Relaxed structures: Fe2CoNiB2

One point defect at a time was put into Fe2CoNiB2: Co vacancy; C interstitial. The perfect cell has 36 atoms. Its lattice was held, and the atoms relaxed.

A neutral Co vacancy in Fe2CoNiB2 (Fmm2), 36-atom cell, spin-polarized, relaxed in PBEsol:
{"group": "Amm2", "cell": {"a": 6.93, "b": 12.445, "c": 7.131}, "sites": [["B", "8f", 0.252, 0.0809, 0.4191], ["B", "8f", 0.2521, 0.2486, 0.9161], ["B", "8f", 0.2529, 0.0774, 0.9122], ["Co", "2a", 0, 0, 0.3333], ["Co", "4d", 0, 0.1665, 0.8343], ["Co", "4e", 0.5, 0.1673, 0.3346], ["Fe", "4c", 0.1659, 0, 0.6704], ["Fe", "4c", 0.3363, 0, 0.1643], ["Fe", "8f", 0.1682, 0.1657, 0.165], ["Fe", "8f", 0.3331, 0.167, 0.6667], ["Ni", "2a", 0, 0, 0.0054], ["Ni", "2b", 0.5, 0, 0.5134], ["Ni", "4d", 0, 0.1667, 0.5015], ["Ni", "4e", 0.5, 0.1581, 0.9939]]}

A neutral C interstitial in Fe2CoNiB2 (Fmm2), 36-atom cell, spin-polarized, relaxed in PBEsol:
37
Lattice="0 -6.9304 0 0 0 7.1306 -6.2227 0 -3.5653" pbc="T T T"
B -4.807 -1.791 -1.915
B -5.183 -5.176 -1.792
Ni -2.081 -6.928 -1.156
Ni -4.125 -3.534 -1.17
Fe -2.167 -2.363 -0.095
Fe -4.178 -5.764 0
Fe -0.028 -5.778 0.008
Fe -2.1 -4.626 -0.006
Fe -0.028 -1.169 0.038
Fe -4.173 -1.132 -0.009
Co -2.155 -6.857 1.182
Co -4.214 -3.478 1.168
Co -0.028 -3.511 1.231
B -1.471 -1.791 1.65
B -3.196 -1.719 1.738
B -5.219 -5.204 1.794
B -3.19 -5.2 1.78
B -1.096 -5.176 1.773
B -5.201 -1.731 1.803
C -0.028 -1.662 1.932
Ni -4.198 -6.928 2.41
Ni -0.028 -6.77 2.425
Ni -2.154 -3.534 2.395
Fe -4.111 -2.363 3.47
Fe -2.101 -5.764 3.566
Fe -4.179 -4.626 3.559
Fe -0.028 -4.613 3.589
Fe -2.106 -1.132 3.556
Fe -0.028 -2.349 3.66
Co -4.124 -6.857 4.748
Co -2.064 -3.478 4.734
Co -0.028 -0.005 4.777
B -3.088 -5.2 5.345
B -3.082 -1.719 5.303
B -1.06 -5.204 5.359
B -1.078 -1.731 5.368
Ni -0.028 -3.476 5.996
